Relaxed structures: CuBiO3

Films of CuBiO3 with (001) faces were cut to different thicknesses. Each has the bulk's composition, and bare surfaces. Indices refer to the conventional cell of the ordered crystal (P21/c). The in-plane lattice was held at the bulk's, and all atoms relaxed.

CuBiO3 (P21/c), relaxed in PBEsol:
{"group": "P2_1/c", "cell": {"a": 6.222, "b": 5.156, "c": 8.582, "beta": 102.65}, "sites": [["Bi", "4e", 0.1894, 0.709, 0.6555], ["Cu", "4e", 0.404, 0.2158, 0.5539], ["O", "4e", 0.1286, 0.1905, 0.0659], ["O", "4e", 0.3133, 0.5994, 0.9533], ["O", "4e", 0.4952, 0.0003, 0.8278]]}

CuBiO3 (P21/c), relaxed in r2SCAN:
{"group": "P2_1/c", "cell": {"a": 6.244, "b": 5.169, "c": 8.628, "beta": 102.1}, "sites": [["Bi", "4e", 0.1898, 0.7058, 0.6538], ["Cu", "4e", 0.4043, 0.2161, 0.5534], ["O", "4e", 0.13, 0.1885, 0.0638], ["O", "4e", 0.3148, 0.5998, 0.9556], ["O", "4e", 0.4976, 0.5003, 0.3292]]}

CuBiO3 (P21/c), relaxed in r2SCAN+D3(BJ)-ATM:
{"group": "P2_1/c", "cell": {"a": 6.194, "b": 5.145, "c": 8.553, "beta": 101.8}, "sites": [["Bi", "4e", 0.1864, 0.708, 0.6557], ["Cu", "4e", 0.4042, 0.217, 0.5543], ["O", "4e", 0.1281, 0.1899, 0.0674], ["O", "4e", 0.3134, 0.5992, 0.9554], ["O", "4e", 0.4972, 0.0027, 0.8286]]}

The (001) surface of CuBiO3 (P21/c), 4.2 Å film, relaxed in HSE06:
10
Lattice="6.3009 0 0 0 5.189 0 0 0 15.8842" pbc="T T F"
O 1.608 0.004 6.561
Bi 3.458 1.02 6.776
Cu 1.935 3.73 7.53
O 3.688 4.212 7.489
O 0.186 3.113 7.599
O 2.311 2.076 8.285
O 5.11 0.977 8.395
Cu 0.562 1.459 8.355
Bi 5.34 4.169 9.108
O 0.889 5.185 9.323

The (001) surface of CuBiO3 (P21/c), 4.2 Å film, relaxed in PBEsol:
10
Lattice="6.2226 0 0 0 5.1563 0 0 0 15.8842" pbc="T T F"
O 1.576 0.053 6.576
Bi 3.448 1.073 6.774
O 3.682 4.166 7.425
O 0.168 3.062 7.544
Cu 1.915 3.72 7.527
O 2.298 2.094 8.34
Cu 0.551 1.436 8.357
O 5.007 0.99 8.459
Bi 5.241 4.084 9.11
O 0.89 5.103 9.308

The (001) surface of CuBiO3 (P21/c), 4.2 Å film, relaxed in r2SCAN:
10
Lattice="6.2426 0 0 0 5.1693 0 0 0 15.8842" pbc="T T F"
O 1.578 0.042 6.574
Bi 3.452 1.053 6.765
Cu 1.915 3.727 7.528
O 3.679 4.187 7.45
O 0.166 3.082 7.569
O 2.308 2.088 8.315
O 5.037 0.983 8.434
Cu 0.559 1.443 8.356
Bi 5.265 4.116 9.119
O 0.896 5.127 9.311

The (001) surface of CuBiO3 (P21/c), 4.2 Å film, relaxed in r2SCAN+D3(BJ)-ATM:
10
Lattice="6.1941 0 0 0 5.1448 0 0 0 15.8842" pbc="T T F"
O 1.561 0.053 6.569
Bi 3.439 1.058 6.759
O 3.662 4.162 7.434
Cu 1.899 3.712 7.523
O 0.155 3.064 7.566
O 2.3 2.081 8.318
Cu 0.556 1.432 8.361
O 4.987 0.983 8.45
Bi 5.209 4.087 9.125
O 0.894 5.092 9.315

The (001) surface of CuBiO3 (P21/c), 8.4 Å film, relaxed in HSE06:
20
Lattice="6.3009 0 0 0 5.189 0 0 0 20.0713" pbc="T T F"
O 1.645 0.027 6.509
Bi 3.542 0.993 6.71
Cu 1.974 3.727 7.428
O 3.706 4.199 7.409
O 0.229 3.122 7.519
O 2.357 2.076 8.223
O 5.154 0.962 8.34
Cu 0.59 1.476 8.268
Bi 5.43 4.114 9.144
O 0.964 0.061 9.333
O 0.582 2.655 10.739
Bi 2.417 1.52 10.927
O 2.693 3.556 11.732
Cu 0.956 4.07 11.804
O 5.49 4.67 11.848
O 1.317 0.528 12.553
Cu 5.873 1.133 12.643
O 4.142 1.604 12.662
Bi 4.306 3.587 13.361
O 6.202 2.621 13.562

The (001) surface of CuBiO3 (P21/c), 8.4 Å film, relaxed in PBEsol:
20
Lattice="6.2226 0 0 0 5.1563 0 0 0 20.0713" pbc="T T F"
O 1.606 0.079 6.58
Bi 3.534 1.033 6.746
O 3.694 4.152 7.4
O 0.205 3.086 7.519
Cu 1.948 3.714 7.47
Cu 0.575 1.454 8.32
O 2.348 2.088 8.304
O 5.04 0.976 8.452
Bi 5.314 4.028 9.207
O 0.967 0.016 9.38
O 0.56 2.594 10.692
Bi 2.435 1.45 10.864
O 2.71 3.554 11.619
Cu 0.952 4.032 11.752
O 5.402 4.666 11.767
O 1.322 0.507 12.552
Cu 5.802 1.136 12.601
O 4.056 1.574 12.672
Bi 4.215 3.611 13.326
O 6.144 2.657 13.491

The (001) surface of CuBiO3 (P21/c), 8.4 Å film, relaxed in r2SCAN:
20
Lattice="6.2426 0 0 0 5.1693 0 0 0 20.0713" pbc="T T F"
O 1.585 0.067 6.559
Bi 3.512 1.019 6.724
O 3.669 4.174 7.402
O 0.184 3.099 7.527
Cu 1.927 3.722 7.456
Cu 0.559 1.46 8.309
O 2.333 2.084 8.27
O 5.048 0.969 8.418
Bi 5.32 4.061 9.193
O 0.946 0.023 9.367
O 0.586 2.608 10.705
Bi 2.454 1.476 10.879
O 2.726 3.554 11.653
Cu 0.973 4.045 11.762
O 5.442 4.668 11.801
O 1.348 0.514 12.545
Cu 5.847 1.138 12.615
O 4.105 1.589 12.669
Bi 4.263 3.603 13.347
O 6.189 2.651 13.512

The (001) surface of CuBiO3 (P21/c), 8.4 Å film, relaxed in r2SCAN+D3(BJ)-ATM:
20
Lattice="6.1941 0 0 0 5.1448 0 0 0 20.0713" pbc="T T F"
O 1.556 0.078 6.567
Bi 3.487 1.023 6.731
O 3.64 4.15 7.398
O 0.159 3.081 7.535
Cu 1.898 3.709 7.465
Cu 0.542 1.45 8.326
O 2.311 2.078 8.282
O 4.983 0.972 8.453
Bi 5.251 4.029 9.21
O 0.935 0.008 9.374
O 0.585 2.581 10.697
Bi 2.463 1.457 10.861
O 2.731 3.544 11.618
Cu 0.978 4.022 11.745
O 5.403 4.65 11.789
O 1.361 0.509 12.536
Cu 5.816 1.137 12.607
O 4.074 1.577 12.673
Bi 4.227 3.596 13.34
O 6.159 2.651 13.505

The (001) surface of CuBiO3 (P21/c), 12.6 Å film, relaxed in HSE06:
30
Lattice="6.3009 0 0 0 5.189 0 0 0 24.2585" pbc="T T F"
O 1.643 0.011 6.465
Bi 3.538 0.978 6.667
Cu 1.971 3.712 7.385
O 3.703 4.184 7.365
O 0.229 3.103 7.473
Cu 0.589 1.459 8.231
O 2.357 2.061 8.184
O 5.149 0.948 8.304
Bi 5.428 4.098 9.098
O 0.963 0.036 9.282
O 0.611 2.638 10.683
Bi 2.496 1.557 10.86
O 2.709 3.559 11.655
Cu 0.996 4.078 11.696
O 5.534 4.66 11.769
O 1.363 0.529 12.489
Cu 5.9 1.111 12.562
O 4.187 1.63 12.603
Bi 4.4 3.632 13.398
O 6.285 2.551 13.575
O 5.933 5.153 14.977
Bi 1.468 1.091 15.161
Cu 0.007 3.73 16.028
O 1.747 4.241 15.955
O 4.539 3.128 16.074
O 0.366 2.086 16.785
O 3.193 1.005 16.893
Cu 4.925 1.477 16.873
Bi 3.358 4.211 17.592
O 5.253 5.178 17.793

The (001) surface of CuBiO3 (P21/c), 12.6 Å film, relaxed in PBEsol:
30
Lattice="6.2226 0 0 0 5.1563 0 0 0 24.2585" pbc="T T F"
O 1.606 0.068 6.575
Bi 3.533 1.02 6.744
O 3.693 4.141 7.398
O 0.205 3.071 7.516
Cu 1.946 3.703 7.468
Cu 0.572 1.441 8.325
O 2.347 2.077 8.304
O 5.034 0.967 8.462
Bi 5.313 4.017 9.206
O 0.965 0.001 9.377
O 0.587 2.58 10.688
Bi 2.518 1.497 10.833
O 2.724 3.557 11.593
Cu 0.991 4.045 11.685
O 5.442 4.64 11.74
O 1.368 0.516 12.518
Cu 5.819 1.111 12.573
O 4.087 1.599 12.666
Bi 4.292 3.659 13.426
O 0.001 2.576 13.571
O 5.846 5.155 14.882
Bi 1.497 1.139 15.052
O 1.776 4.189 15.797
Cu 0.016 3.715 15.933
O 4.463 3.079 15.955
O 0.382 2.086 16.743
Cu 4.864 1.453 16.79
O 3.118 1.015 16.86
Bi 3.277 4.136 17.515
O 5.204 5.088 17.683

The (001) surface of CuBiO3 (P21/c), 12.6 Å film, relaxed in r2SCAN:
30
Lattice="6.2426 0 0 0 5.1693 0 0 0 24.2585" pbc="T T F"
O 1.569 0.055 6.538
Bi 3.494 1.006 6.705
Cu 1.91 3.711 7.438
O 3.653 4.163 7.383
O 0.168 3.084 7.506
Cu 0.541 1.447 8.296
O 2.317 2.072 8.255
O 5.027 0.96 8.407
Bi 5.302 4.05 9.172
O 0.928 0.006 9.344
O 0.589 2.592 10.685
Bi 2.511 1.518 10.836
O 2.717 3.557 11.603
Cu 0.988 4.054 11.683
O 5.461 4.65 11.759
O 1.371 0.52 12.5
Cu 5.844 1.115 12.575
O 4.116 1.613 12.655
Bi 4.322 3.651 13.423
O 0.001 2.577 13.574
O 5.905 5.164 14.915
Bi 1.53 1.12 15.086
O 1.805 4.209 15.851
O 4.516 3.097 16.003
Cu 0.049 3.723 15.963
Cu 4.923 1.459 16.82
O 0.422 2.086 16.752
O 3.18 1.007 16.876
Bi 3.338 4.163 17.553
O 5.263 5.114 17.72

The (001) surface of CuBiO3 (P21/c), 12.6 Å film, relaxed in r2SCAN+D3(BJ)-ATM:
30
Lattice="6.1941 0 0 0 5.1448 0 0 0 24.2585" pbc="T T F"
O 1.53 0.069 6.561
Bi 3.46 1.013 6.728
O 3.614 4.141 7.393
O 0.133 3.068 7.53
Cu 1.87 3.7 7.461
Cu 0.514 1.439 8.328
O 2.285 2.069 8.282
O 4.952 0.965 8.457
Bi 5.223 4.021 9.206
O 0.907 5.139 9.366
O 0.576 2.564 10.69
Bi 2.508 1.499 10.831
O 2.71 3.547 11.579
Cu 0.981 4.031 11.68
O 5.409 4.631 11.759
O 1.37 0.514 12.5
Cu 5.799 1.114 12.579
O 4.069 1.598 12.679
Bi 4.272 3.646 13.428
O 0.009 2.581 13.568
O 5.872 0.006 14.893
Bi 1.557 1.124 15.052
O 1.827 4.18 15.801
Cu 0.071 3.706 15.93
O 4.494 3.076 15.977
O 0.452 2.077 16.729
Cu 4.909 1.444 16.797
O 3.166 1.004 16.865
Bi 3.319 4.132 17.531
O 5.25 5.075 17.698

The (001) surface of CuBiO3 (P21/c), 16.7 Å film, relaxed in HSE06:
40
Lattice="6.3009 0 0 0 5.189 0 0 0 28.4456" pbc="T T F"
O 1.638 0.023 6.422
Bi 3.534 0.989 6.624
Cu 1.966 3.724 7.343
O 3.698 4.197 7.324
O 0.223 3.114 7.43
O 2.352 2.073 8.141
Cu 0.583 1.47 8.186
O 5.144 0.96 8.261
Bi 5.423 4.111 9.056
O 0.959 0.048 9.238
O 0.608 2.644 10.638
Bi 2.491 1.561 10.814
O 2.705 3.561 11.613
Cu 0.992 4.081 11.656
O 5.53 4.668 11.723
O 1.36 0.533 12.448
Cu 5.895 1.117 12.523
O 4.178 1.629 12.574
Bi 4.396 3.636 13.355
O 6.282 2.563 13.52
O 5.964 5.158 14.926
Bi 1.549 1.041 15.091
Cu 0.05 3.711 15.922
O 1.767 4.223 15.871
O 4.585 3.127 15.997
O 0.415 2.073 16.722
O 3.24 0.966 16.832
Cu 4.954 1.486 16.79
Bi 3.454 4.156 17.631
O 5.337 0.049 17.808
O 4.986 2.643 19.208
Bi 0.522 1.516 19.39
O 0.801 3.555 20.185
Cu 5.362 4.065 20.259
O 3.593 4.667 20.304
O 5.722 0.52 21.016
Cu 3.979 1.129 21.103
O 2.247 1.602 21.121
Bi 2.412 3.584 21.821
O 4.307 2.617 22.024

The (001) surface of CuBiO3 (P21/c), 16.7 Å film, relaxed in PBEsol:
40
Lattice="6.2226 0 0 0 5.1563 0 0 0 28.4456" pbc="T T F"
O 1.606 0.078 6.577
Bi 3.534 1.03 6.745
O 3.693 4.151 7.399
O 0.206 3.081 7.517
Cu 1.947 3.713 7.47
Cu 0.572 1.452 8.327
O 2.348 2.086 8.305
O 5.034 0.977 8.463
Bi 5.313 4.027 9.208
O 0.966 0.011 9.378
O 0.585 2.582 10.684
Bi 2.516 1.501 10.832
O 2.719 3.557 11.596
Cu 0.986 4.046 11.686
O 5.439 4.646 11.738
O 1.364 0.517 12.518
Cu 5.813 1.114 12.582
O 4.077 1.595 12.686
Bi 4.288 3.66 13.429
O 6.219 2.583 13.567
O 5.875 0.005 14.878
Bi 1.583 1.082 15.016
O 1.795 4.173 15.759
O 4.507 3.096 15.928
Cu 0.058 3.692 15.864
O 0.433 2.067 16.708
O 3.152 0.978 16.849
Cu 4.885 1.468 16.759
Bi 3.356 4.079 17.614
O 5.286 0.004 17.762
O 4.905 2.589 19.068
Bi 0.559 1.449 19.238
O 0.837 3.555 19.983
Cu 5.299 4.03 20.119
O 3.523 4.665 20.14
O 5.665 0.502 20.928
Cu 3.925 1.135 20.976
O 2.178 1.573 21.046
Bi 2.337 3.608 21.701
O 4.265 2.656 21.869

The (001) surface of CuBiO3 (P21/c), 16.7 Å film, relaxed in r2SCAN:
40
Lattice="6.2426 0 0 0 5.1693 0 0 0 28.4456" pbc="T T F"
O 1.557 0.063 6.518
Bi 3.482 1.015 6.686
Cu 1.897 3.719 7.419
O 3.64 4.172 7.363
O 0.155 3.092 7.487
O 2.304 2.081 8.236
Cu 0.528 1.456 8.276
O 5.015 0.969 8.387
Bi 5.289 4.059 9.153
O 0.915 0.015 9.324
O 0.573 2.596 10.662
Bi 2.493 1.522 10.816
O 2.699 3.558 11.586
Cu 0.97 4.057 11.666
O 5.445 4.656 11.738
O 1.354 0.522 12.483
Cu 5.825 1.12 12.562
O 4.094 1.611 12.65
Bi 4.304 3.654 13.405
O 6.225 2.587 13.55
O 5.908 0.002 14.896
Bi 1.586 1.069 15.041
O 1.796 4.196 15.796
Cu 0.065 3.704 15.884
O 4.536 3.107 15.962
O 0.445 2.072 16.708
Cu 4.92 1.472 16.78
O 3.191 0.974 16.86
Bi 3.398 4.107 17.63
O 5.317 0.011 17.783
O 4.975 2.599 19.122
Bi 0.601 1.474 19.292
O 0.875 3.553 20.059
Cu 5.362 4.04 20.17
O 3.586 4.666 20.21
O 5.735 0.508 20.959
Cu 3.993 1.135 21.027
O 2.25 1.587 21.082
Bi 2.409 3.6 21.76
O 4.333 2.648 21.927

The (001) surface of CuBiO3 (P21/c), 16.7 Å film, relaxed in r2SCAN+D3(BJ)-ATM:
40
Lattice="6.1941 0 0 0 5.1448 0 0 0 28.4456" pbc="T T F"
O 1.507 0.076 6.559
Bi 3.438 1.019 6.724
O 3.591 4.147 7.389
O 0.111 3.075 7.527
Cu 1.848 3.707 7.458
Cu 0.492 1.445 8.324
O 2.263 2.075 8.278
O 4.93 0.971 8.453
Bi 5.2 4.028 9.203
O 0.885 0 9.363
O 0.551 2.567 10.684
Bi 2.48 1.503 10.826
O 2.682 3.548 11.577
Cu 0.953 4.033 11.678
O 5.383 4.637 11.753
O 1.343 0.517 12.498
Cu 5.77 1.119 12.581
O 4.038 1.596 12.69
Bi 4.243 3.648 13.425
O 6.175 2.59 13.559
O 5.864 0.018 14.886
Bi 1.601 1.075 15.02
O 1.807 4.169 15.756
O 4.502 3.089 15.948
Cu 0.075 3.691 15.865
O 0.461 2.065 16.692
Cu 4.892 1.46 16.768
O 3.162 0.976 16.869
Bi 3.364 4.076 17.619
O 5.294 5.14 17.762
O 4.96 2.572 19.083
Bi 0.645 1.456 19.243
O 0.914 3.544 19.993
Cu 5.353 4.018 20.122
O 3.581 4.648 20.167
O 5.733 0.502 20.919
Cu 3.996 1.134 20.987
O 2.254 1.575 21.057
Bi 2.407 3.592 21.722
O 4.337 2.649 21.887
